Relaxed structures: BaMgBiH

One point defect at a time was put into BaMgBiH: H vacancy; Bi vacancy; Bi interstitial. The perfect cell has 32 atoms. Its lattice was held, and the atoms relaxed.

BaMgBiH (P3m1), relaxed in r2SCAN:
{"group": "P3m1", "cell": {"a": 4.828, "c": 5.338}, "sites": [["Ba", "1a", 0, 0, 0.0022], ["Bi", "1c", "2/3", "1/3", 0.4539], ["H", "1b", "1/3", "2/3", 0.9217], ["Mg", "1b", "1/3", "2/3", 0.5673]]}

BaMgBiH (P3m1), relaxed in PBEsol:
{"group": "P3m1", "cell": {"a": 4.81, "c": 5.103}, "sites": [["Ba", "1a", 0, 0, 0.9965], ["Bi", "1c", "2/3", "1/3", 0.4512], ["H", "1b", "1/3", "2/3", 0.9371], ["Mg", "1b", "1/3", "2/3", 0.5602]]}

BaMgBiH (P3m1), relaxed in r2SCAN+rVV10:
{"group": "P3m1", "cell": {"a": 4.813, "c": 5.262}, "sites": [["Ba", "1a", 0, 0, 0.0004], ["Bi", "1b", "1/3", "2/3", 0.4539], ["H", "1c", "2/3", "1/3", 0.9257], ["Mg", "1c", "2/3", "1/3", 0.565]]}

A neutral H vacancy in BaMgBiH (P3m1), 32-atom cell, spin-polarized, relaxed in r2SCAN:
{"group": "P3m1", "cell": {"a": 9.655, "c": 10.675}, "sites": [["Ba", "1b", "1/3", "2/3", 0.4986], ["Ba", "1b", "1/3", "2/3", 0.9997], ["Ba", "3d", 0.3319, 0.166, 0.4996], ["Ba", "3d", 0.3422, 0.1711, 0.9983], ["Bi", "1c", "2/3", "1/3", 0.2733], ["Bi", "1c", "2/3", "1/3", 0.7688], ["Bi", "3d", 0.1661, 0.3322, 0.2717], ["Bi", "3d", 0.1668, 0.3335, 0.7749], ["H", "1a", 0, 0, 0.5425], ["H", "3d", 0.0013, 0.5006, 0.5384], ["H", "3d", 0.5004, 0.0009, 0.0403], ["Mg", "1a", 0, 0, 0.2136], ["Mg", "1a", 0, 0, 0.7209], ["Mg", "3d", 0.0004, 0.5002, 0.2181], ["Mg", "3d", 0.0017, 0.5009, 0.7159]]}

A neutral H vacancy in BaMgBiH (P3m1), 32-atom cell, spin-polarized, relaxed in PBEsol:
{"group": "P3m1", "cell": {"a": 9.621, "c": 10.206}, "sites": [["Ba", "1b", "1/3", "2/3", 0.0026], ["Ba", "1b", "1/3", "2/3", 0.5007], ["Ba", "3d", 0.3315, 0.1658, 0.502], ["Ba", "3d", 0.3445, 0.1723, 0.0008], ["Bi", "1c", "2/3", "1/3", 0.2747], ["Bi", "1c", "2/3", "1/3", 0.7682], ["Bi", "3d", 0.1658, 0.3315, 0.272], ["Bi", "3d", 0.1666, 0.3331, 0.7768], ["H", "1a", 0, 0, 0.535], ["H", "3d", 0.0014, 0.5007, 0.5297], ["H", "3d", 0.5005, 0.0011, 0.0336], ["Mg", "1a", 0, 0, 0.2157], ["Mg", "1a", 0, 0, 0.7239], ["Mg", "3d", 0.0007, 0.5003, 0.2226], ["Mg", "3d", 0.0023, 0.5012, 0.7183]]}

A neutral H vacancy in BaMgBiH (P3m1), 32-atom cell, spin-polarized, relaxed in r2SCAN+rVV10:
{"group": "P3m1", "cell": {"a": 9.625, "c": 10.524}, "sites": [["Ba", "1b", "1/3", "2/3", 0.0006], ["Ba", "1b", "1/3", "2/3", 0.4992], ["Ba", "3d", 0.3318, 0.1659, 0.5003], ["Ba", "3d", 0.342, 0.171, 0.999], ["Bi", "1c", "2/3", "1/3", 0.2736], ["Bi", "1c", "2/3", "1/3", 0.7686], ["Bi", "3d", 0.1661, 0.3321, 0.2714], ["Bi", "3d", 0.1668, 0.3336, 0.7748], ["H", "1a", 0, 0, 0.541], ["H", "3d", 0.0013, 0.5006, 0.5364], ["H", "3d", 0.5004, 0.0009, 0.0385], ["Mg", "1a", 0, 0, 0.2145], ["Mg", "1a", 0, 0, 0.7221], ["Mg", "3d", 0.0003, 0.5002, 0.2191], ["Mg", "3d", 0.0017, 0.5008, 0.7166]]}

A neutral Bi vacancy in BaMgBiH (P3m1), 32-atom cell, spin-polarized, relaxed in r2SCAN:
{"group": "P3m1", "cell": {"a": 9.655, "c": 10.675}, "sites": [["Ba", "1c", "2/3", "1/3", 0.0145], ["Ba", "1c", "2/3", "1/3", 0.4891], ["Ba", "3d", 0.1691, 0.3383, 0.9951], ["Ba", "3d", 0.1714, 0.3427, 0.498], ["Bi", "1a", 0, 0, 0.7696], ["Bi", "3d", 0.5019, 0.0037, 0.2655], ["Bi", "3d", 0.5019, 0.0039, 0.7706], ["H", "1b", "1/3", "2/3", 0.0361], ["H", "1b", "1/3", "2/3", 0.5426], ["H", "3d", 0.298, 0.149, 0.0521], ["H", "3d", 0.3276, 0.1638, 0.5307], ["Mg", "1b", "1/3", "2/3", 0.2162], ["Mg", "1b", "1/3", "2/3", 0.7217], ["Mg", "3d", 0.2927, 0.1464, 0.23], ["Mg", "3d", 0.3321, 0.166, 0.7099]]}

A neutral Bi vacancy in BaMgBiH (P3m1), 32-atom cell, spin-polarized, relaxed in PBEsol:
{"group": "P3m1", "cell": {"a": 9.621, "c": 10.206}, "sites": [["Ba", "1c", "2/3", "1/3", 0.0174], ["Ba", "1c", "2/3", "1/3", 0.4886], ["Ba", "3d", 0.1684, 0.3368, 0.9989], ["Ba", "3d", 0.1739, 0.3478, 0.5011], ["Bi", "1a", 0, 0, 0.7719], ["Bi", "3d", 0.502, 0.004, 0.2643], ["Bi", "3d", 0.5031, 0.0063, 0.7705], ["H", "1b", "1/3", "2/3", 0.0253], ["H", "1b", "1/3", "2/3", 0.5406], ["H", "3d", 0.2967, 0.1483, 0.0523], ["H", "3d", 0.3231, 0.1616, 0.5146], ["Mg", "1b", "1/3", "2/3", 0.2187], ["Mg", "1b", "1/3", "2/3", 0.7319], ["Mg", "3d", 0.2874, 0.1437, 0.2415], ["Mg", "3d", 0.3308, 0.1654, 0.7072]]}

A neutral Bi vacancy in BaMgBiH (P3m1), 32-atom cell, spin-polarized, relaxed in r2SCAN+rVV10:
{"group": "P3m1", "cell": {"a": 9.625, "c": 10.524}, "sites": [["Ba", "1c", "2/3", "1/3", 0.0154], ["Ba", "1c", "2/3", "1/3", 0.4891], ["Ba", "3d", 0.1691, 0.3383, 0.9961], ["Ba", "3d", 0.172, 0.344, 0.499], ["Bi", "1a", 0, 0, 0.7698], ["Bi", "3d", 0.5019, 0.0038, 0.2648], ["Bi", "3d", 0.5023, 0.0045, 0.7704], ["H", "1b", "1/3", "2/3", 0.0336], ["H", "1b", "1/3", "2/3", 0.5422], ["H", "3d", 0.298, 0.149, 0.052], ["H", "3d", 0.3267, 0.1634, 0.527], ["Mg", "1b", "1/3", "2/3", 0.217], ["Mg", "1b", "1/3", "2/3", 0.7241], ["Mg", "3d", 0.2902, 0.1451, 0.2327], ["Mg", "3d", 0.3318, 0.1659, 0.7096]]}

A neutral Bi interstitial in BaMgBiH (P3m1), 32-atom cell, relaxed in r2SCAN:
{"group": "P3m1", "cell": {"a": 9.655, "c": 10.675}, "sites": [["Ba", "1c", "2/3", "1/3", 0.5198], ["Ba", "1c", "2/3", "1/3", 0.9961], ["Ba", "3d", 0.1769, 0.3538, 0.5267], ["Ba", "3d", 0.1799, 0.3597, 0.983], ["Bi", "1a", 0, 0, 0.1099], ["Bi", "1a", 0, 0, 0.3907], ["Bi", "1a", 0, 0, 0.7581], ["Bi", "3d", 0.0069, 0.5035, 0.7611], ["Bi", "3d", 0.5023, 0.0046, 0.2647], ["H", "1b", "1/3", "2/3", 0.0438], ["H", "1b", "1/3", "2/3", 0.5474], ["H", "3d", 0.3429, 0.1715, 0.5726], ["H", "3d", 0.3464, 0.1732, 0.9432], ["Mg", "1b", "1/3", "2/3", 0.2252], ["Mg", "1b", "1/3", "2/3", 0.7257], ["Mg", "3d", 0.3093, 0.1547, 0.251], ["Mg", "3d", 0.3381, 0.1691, 0.7571]]}

A neutral Bi interstitial in BaMgBiH (P3m1), 32-atom cell, relaxed in PBEsol:
{"group": "P3m1", "cell": {"a": 9.621, "c": 10.206}, "sites": [["Ba", "1c", "2/3", "1/3", 0.5185], ["Ba", "1c", "2/3", "1/3", 0.9993], ["Ba", "3d", 0.1762, 0.3523, 0.5228], ["Ba", "3d", 0.1851, 0.3703, 0.9893], ["Bi", "1a", 0, 0, 0.09], ["Bi", "1a", 0, 0, 0.3884], ["Bi", "1a", 0, 0, 0.7607], ["Bi", "3d", 0.007, 0.5035, 0.7605], ["Bi", "3d", 0.5036, 0.0072, 0.2668], ["H", "1b", "1/3", "2/3", 0.0523], ["H", "1b", "1/3", "2/3", 0.5291], ["H", "3d", 0.3394, 0.1697, 0.5682], ["H", "3d", 0.3521, 0.176, 0.962], ["Mg", "1b", "1/3", "2/3", 0.2434], ["Mg", "1b", "1/3", "2/3", 0.7215], ["Mg", "3d", 0.3092, 0.1546, 0.2326], ["Mg", "3d", 0.3392, 0.1696, 0.7616]]}

A neutral Bi interstitial in BaMgBiH (P3m1), 32-atom cell, relaxed in r2SCAN+rVV10:
{"group": "P3m1", "cell": {"a": 9.625, "c": 10.524}, "sites": [["Ba", "1c", "2/3", "1/3", 0.519], ["Ba", "1c", "2/3", "1/3", 0.9971], ["Ba", "3d", 0.1773, 0.3547, 0.5255], ["Ba", "3d", 0.1809, 0.3617, 0.9845], ["Bi", "1a", 0, 0, 0.1067], ["Bi", "1a", 0, 0, 0.3923], ["Bi", "1a", 0, 0, 0.7584], ["Bi", "3d", 0.0069, 0.5034, 0.7608], ["Bi", "3d", 0.5025, 0.0051, 0.2647], ["H", "1b", "1/3", "2/3", 0.0451], ["H", "1b", "1/3", "2/3", 0.5438], ["H", "3d", 0.3424, 0.1712, 0.5704], ["H", "3d", 0.3465, 0.1733, 0.9464], ["Mg", "1b", "1/3", "2/3", 0.2286], ["Mg", "1b", "1/3", "2/3", 0.7254], ["Mg", "3d", 0.3088, 0.1544, 0.2495], ["Mg", "3d", 0.3385, 0.1693, 0.7574]]}
